Relaxed structures: Fe6BGe2

In Fe6BGe2, a fraction x of the Ge atoms was replaced by Si. Every composition used one cell of 9 atoms with 2 of these sites, and the atoms and the lattice relaxed.

Fe6BGe2 (P-62m), spin-polarized, relaxed in r2SCAN+rVV10:
{"group": "P-62m", "cell": {"a": 6.273, "c": 2.974}, "sites": [["B", "1b", 0, 0, 0.5], ["Fe", "3f", 0, 0.7618, 0], ["Fe", "3g", 0, 0.3713, 0.5], ["Ge", "2c", "1/3", "2/3", 0]]}

Fe6BSiGe (P-6), spin-polarized, relaxed in r2SCAN:
{"group": "P-6", "cell": {"a": 6.219, "c": 2.967}, "sites": [["B", "1b", 0, 0, 0.5], ["Fe", "3j", 0.2405, 0.2405, 0], ["Fe", "3k", 0.3864, 0.0164, 0.5], ["Ge", "1c", "1/3", "2/3", 0], ["Si", "1e", "2/3", "1/3", 0]]}

Fe6BSiGe (P-6), spin-polarized, relaxed in r2SCAN+rVV10:
{"group": "P-6", "cell": {"a": 6.203, "c": 2.956}, "sites": [["B", "1b", 0, 0, 0.5], ["Fe", "3j", 0.2408, 0.2406, 0], ["Fe", "3k", 0.3866, 0.0156, 0.5], ["Ge", "1c", "1/3", "2/3", 0], ["Si", "1e", "2/3", "1/3", 0]]}

Fe6BSiGe (P-6), spin-polarized, relaxed in HSE06:
{"group": "P-6", "cell": {"a": 6.286, "c": 2.986}, "sites": [["B", "1b", 0, 0, 0.5], ["Fe", "3j", 0.0038, 0.7606, 0], ["Fe", "3k", 0.3879, 0.0232, 0.5], ["Ge", "1c", "1/3", "2/3", 0], ["Si", "1e", "2/3", "1/3", 0]]}

Fe6BSiGe (P-6), spin-polarized, relaxed in HISS:
{"group": "P-6", "cell": {"a": 6.271, "c": 3.019}, "sites": [["B", "1b", 0, 0, 0.5], ["Fe", "3j", 0.0052, 0.763, 0], ["Fe", "3k", 0.39, 0.0231, 0.5], ["Ge", "1c", "1/3", "2/3", 0], ["Si", "1e", "2/3", "1/3", 0]]}

Fe6BSi2 (P-62m), spin-polarized, relaxed in r2SCAN+rVV10:
{"group": "P-62m", "cell": {"a": 6.143, "c": 2.927}, "sites": [["B", "1b", 0, 0, 0.5], ["Fe", "3f", 0, 0.7575, 0], ["Fe", "3g", 0, 0.3847, 0.5], ["Si", "2c", "1/3", "2/3", 0]]}

Fe6BSi2 (P-62m), spin-polarized, relaxed in HISS:
{"group": "P-62m", "cell": {"a": 6.177, "c": 3.006}, "sites": [["B", "1b", 0, 0, 0.5], ["Fe", "3f", 0, 0.7607, 0], ["Fe", "3g", 0, 0.3844, 0.5], ["Si", "2c", "1/3", "2/3", 0]]}
